Relaxed structures: Ba2LaZrO6

Hydrostatic pressure was applied to Ba2LaZrO6. The atoms and the lattice relaxed at each pressure.

Ba2LaZrO6 (C2/m), relaxed in r2SCAN+SOC (our DFT code):
{"group": "C2/m", "cell": {"a": 10.667, "b": 6.159, "c": 6.234, "beta": 124.95}, "sites": [["Ba", "4i", 0.2478, 0, 0.7378], ["La", "2a", 0, 0, 0], ["O", "4i", 0.2332, 0.5, 0.8146], ["O", "8j", 0.0468, 0.2618, 0.3142], ["Zr", "2d", 0, 0.5, 0.5]]}

Ba2LaZrO6 (C2/m), relaxed in SCAN+rVV10 (VASP):
{"group": "C2/m", "cell": {"a": 10.626, "b": 6.133, "c": 6.221, "beta": 124.98}, "sites": [["Ba", "4i", 0.2474, 0, 0.7378], ["La", "2a", 0, 0, 0], ["O", "4i", 0.2334, 0.5, 0.8161], ["O", "8j", 0.0474, 0.2614, 0.3147], ["Zr", "2d", 0, 0.5, 0.5]]}

Ba2LaZrO6 (C2/m), at 4 GPa, relaxed in r2SCAN (our DFT code):
{"group": "C2/m", "cell": {"a": 10.554, "b": 6.083, "c": 6.195, "beta": 125.1}, "sites": [["Ba", "4i", 0.2478, 0, 0.7389], ["La", "2a", 0, 0, 0], ["O", "4i", 0.2335, 0.5, 0.8178], ["O", "8j", 0.0481, 0.2611, 0.3156], ["Zr", "2d", 0, 0.5, 0.5]]}

Ba2LaZrO6 (C2/m), at 4 GPa, relaxed in PBEsol (our DFT code):
{"group": "C2/m", "cell": {"a": 10.454, "b": 6.023, "c": 6.149, "beta": 125.04}, "sites": [["Ba", "4i", 0.2476, 0, 0.7376], ["La", "2a", 0, 0, 0], ["O", "4i", 0.2339, 0.5, 0.8218], ["O", "8j", 0.0508, 0.2602, 0.3179], ["Zr", "2d", 0, 0.5, 0.5]]}

Ba2LaZrO6 (C2/m), at 4 GPa, relaxed in r2SCAN+SOC (our DFT code):
{"group": "C2/m", "cell": {"a": 10.545, "b": 6.078, "c": 6.187, "beta": 125.12}, "sites": [["Ba", "4i", 0.248, 0, 0.7394], ["La", "2a", 0, 0, 0], ["O", "4i", 0.234, 0.5, 0.8168], ["O", "8j", 0.0472, 0.261, 0.3143], ["Zr", "2d", 0, 0.5, 0.5]]}

Ba2LaZrO6 (C2/m), at 4 GPa, relaxed in SCAN+rVV10 (VASP):
{"group": "C2/m", "cell": {"a": 10.512, "b": 6.052, "c": 6.177, "beta": 125.17}, "sites": [["Ba", "4i", 0.2479, 0, 0.74], ["La", "2a", 0, 0, 0], ["O", "4i", 0.2341, 0.5, 0.8185], ["O", "8j", 0.048, 0.2606, 0.3151], ["Zr", "2d", 0, 0.5, 0.5]]}

Ba2LaZrO6 (C2/m), at 4 GPa, relaxed in HSE06 (our DFT code):
{"group": "C2/m", "cell": {"a": 10.536, "b": 6.064, "c": 6.161, "beta": 124.8}, "sites": [["Ba", "4i", 0.2476, 0, 0.7377], ["La", "2a", 0, 0, 0], ["O", "4i", 0.2325, 0.5, 0.8181], ["O", "8j", 0.0502, 0.2608, 0.3175], ["Zr", "2d", 0, 0.5, 0.5]]}

Ba2LaZrO6 (C2/m), at 8 GPa, relaxed in r2SCAN (our DFT code):
{"group": "C2/m", "cell": {"a": 10.448, "b": 6.009, "c": 6.157, "beta": 125.24}, "sites": [["Ba", "4i", 0.248, 0, 0.7403], ["La", "2a", 0, 0, 0], ["O", "4i", 0.2341, 0.5, 0.8199], ["O", "8j", 0.0487, 0.2603, 0.3161], ["Zr", "2d", 0, 0.5, 0.5]]}

Ba2LaZrO6 (C2/m), at 8 GPa, relaxed in PBEsol (our DFT code):
{"group": "C2/m", "cell": {"a": 10.351, "b": 5.948, "c": 6.115, "beta": 125.18}, "sites": [["Ba", "4i", 0.2479, 0, 0.7391], ["La", "2a", 0, 0, 0], ["O", "4i", 0.2344, 0.5, 0.8239], ["O", "8j", 0.0515, 0.2593, 0.3187], ["Zr", "2d", 0, 0.5, 0.5]]}

Ba2LaZrO6 (C2/m), at 8 GPa, relaxed in r2SCAN+SOC (our DFT code):
{"group": "C2/m", "cell": {"a": 10.441, "b": 6.006, "c": 6.15, "beta": 125.26}, "sites": [["Ba", "4i", 0.2481, 0, 0.7407], ["La", "2a", 0, 0, 0], ["O", "4i", 0.2345, 0.5, 0.819], ["O", "8j", 0.0479, 0.2602, 0.3149], ["Zr", "2d", 0, 0.5, 0.5]]}

Ba2LaZrO6 (C2/m), at 8 GPa, relaxed in SCAN+rVV10 (VASP):
{"group": "C2/m", "cell": {"a": 10.409, "b": 5.98, "c": 6.141, "beta": 125.29}, "sites": [["Ba", "4i", 0.2481, 0, 0.7409], ["La", "2a", 0, 0, 0], ["O", "4i", 0.2346, 0.5, 0.8206], ["O", "8j", 0.0487, 0.2598, 0.3157], ["Zr", "2d", 0, 0.5, 0.5]]}

Ba2LaZrO6 (C2/m), at 8 GPa, relaxed in HSE06 (our DFT code):
{"group": "C2/m", "cell": {"a": 10.422, "b": 5.994, "c": 6.128, "beta": 125.09}, "sites": [["Ba", "4i", 0.2478, 0, 0.7395], ["La", "2a", 0, 0, 0], ["O", "4i", 0.2339, 0.5, 0.8199], ["O", "8j", 0.0493, 0.2602, 0.3164], ["Zr", "2d", 0, 0.5, 0.5]]}

Ba2LaZrO6 (C2/m), at 12 GPa, relaxed in r2SCAN (our DFT code):
{"group": "C2/m", "cell": {"a": 10.355, "b": 5.941, "c": 6.125, "beta": 125.36}, "sites": [["Ba", "4i", 0.2483, 0, 0.7415], ["La", "2a", 0, 0, 0], ["O", "4i", 0.2345, 0.5, 0.8218], ["O", "8j", 0.0494, 0.2595, 0.3168], ["Zr", "2d", 0, 0.5, 0.5]]}

Ba2LaZrO6 (C2/m), at 12 GPa, relaxed in PBEsol (our DFT code):
{"group": "C2/m", "cell": {"a": 10.259, "b": 5.878, "c": 6.088, "beta": 125.29}, "sites": [["Ba", "4i", 0.2481, 0, 0.7405], ["La", "2a", 0, 0, 0], ["O", "4i", 0.2348, 0.5, 0.8257], ["O", "8j", 0.0522, 0.2584, 0.3195], ["Zr", "2d", 0, 0.5, 0.5]]}

Ba2LaZrO6 (C2/m), at 12 GPa, relaxed in r2SCAN+SOC (our DFT code):
{"group": "C2/m", "cell": {"a": 10.349, "b": 5.939, "c": 6.12, "beta": 125.38}, "sites": [["Ba", "4i", 0.2483, 0, 0.7418], ["La", "2a", 0, 0, 0], ["O", "4i", 0.2349, 0.5, 0.821], ["O", "8j", 0.0487, 0.2594, 0.3158], ["Zr", "2d", 0, 0.5, 0.5]]}

Ba2LaZrO6 (C2/m), at 12 GPa, relaxed in SCAN+rVV10 (VASP):
{"group": "C2/m", "cell": {"a": 10.32, "b": 5.915, "c": 6.112, "beta": 125.42}, "sites": [["Ba", "4i", 0.2484, 0, 0.742], ["La", "2a", 0, 0, 0], ["O", "4i", 0.2349, 0.5, 0.8226], ["O", "8j", 0.0494, 0.2591, 0.3165], ["Zr", "2d", 0, 0.5, 0.5]]}

Ba2LaZrO6 (C2/m), at 12 GPa, relaxed in HSE06 (our DFT code):
{"group": "C2/m", "cell": {"a": 10.325, "b": 5.928, "c": 6.099, "beta": 125.26}, "sites": [["Ba", "4i", 0.248, 0, 0.7407], ["La", "2a", 0, 0, 0], ["O", "4i", 0.2345, 0.5, 0.8217], ["O", "8j", 0.0495, 0.2595, 0.3166], ["Zr", "2d", 0, 0.5, 0.5]]}
